Crystal record: Zr4CuZnGa2 (R-3m)

Zr4CuZnGa2 was built from Sc4CuZnGa2 (R-3m) by replacing Sc by Zr.

VASP relaxed the cell in r2SCAN, with PBE PAW potentials (Cu, Zn, Ga_d, Zr_sv), a 500 eV cutoff, Gaussian smearing of 0.1 eV. That geometry also served for vdW-DF3-opt1 (Quantum ESPRESSO). A copy was also relaxed with PBEsol (VASP) and the machine-learned potential PET-OMat-S.

Computing times, on virtual CPUs of a shared Intel Xeon server
Method | k-points | One run
r2SCAN (VASP) | 9×9×9 | not given
r2SCAN (GPAW) | 9×9×9 | 15 min on 8 CPUs
PBEsol (VASP) | 9×9×9 | not given
vdW-DF3-opt1 (Quantum ESPRESSO) | 9×9×9 | not given
PET-OMat-S | n/a | under 1 s on 1 CPU
One run is the wall time to compute the 8-atom cell from scratch, at fixed geometry with those k-points, plus any analysis of its bands, orbitals and charges, which differs between methods.

vdW-DF3-opt1 is a nonlocal van der Waals functional of the third generation, whose exchange and kernel were fitted together to molecular dimers. The density of states is a broadened average over interpolated bands, and can be 20% or more from the value at the Fermi level itself.

The crystal is trigonal (R-3m). Its primitive cell in extended XYZ format, in Å:
8
Lattice="-4.6937 0 0 2.3469 -4.0649 0 2.3469 1.355 7.6718" pbc="T T T"
Zr 0 0 2.864
Zr 0 -2.71 4.808
Zr -2.347 -1.355 0.949
Zr 2.347 -1.355 6.723
Cu 0 0 0
Zn 2.347 -1.355 3.836
Ga 0 0 5.781
Ga 0 -2.71 1.891

At 0 K, PET-OMat-S finds no imaginary vibration in a supercell of 64 atoms.

Property | Method and value
Formation energy (eV/atom) | r2SCAN gives −0.401, PBEsol gives −0.384, PET-OMat-S gives −0.361
Volume per atom (Å³) | r2SCAN gives 18.30, PBEsol gives 17.83, PET-OMat-S gives 18.51
Bulk modulus (GPa) | PET-OMat-S gives 109
Density of states at E_F (states/eV per atom) | r2SCAN gives 0.68, PBEsol gives 0.75, vdW-DF3-opt1 gives 0.77

It has no band gap in r2SCAN, and the states at the Fermi level are mainly Zr d.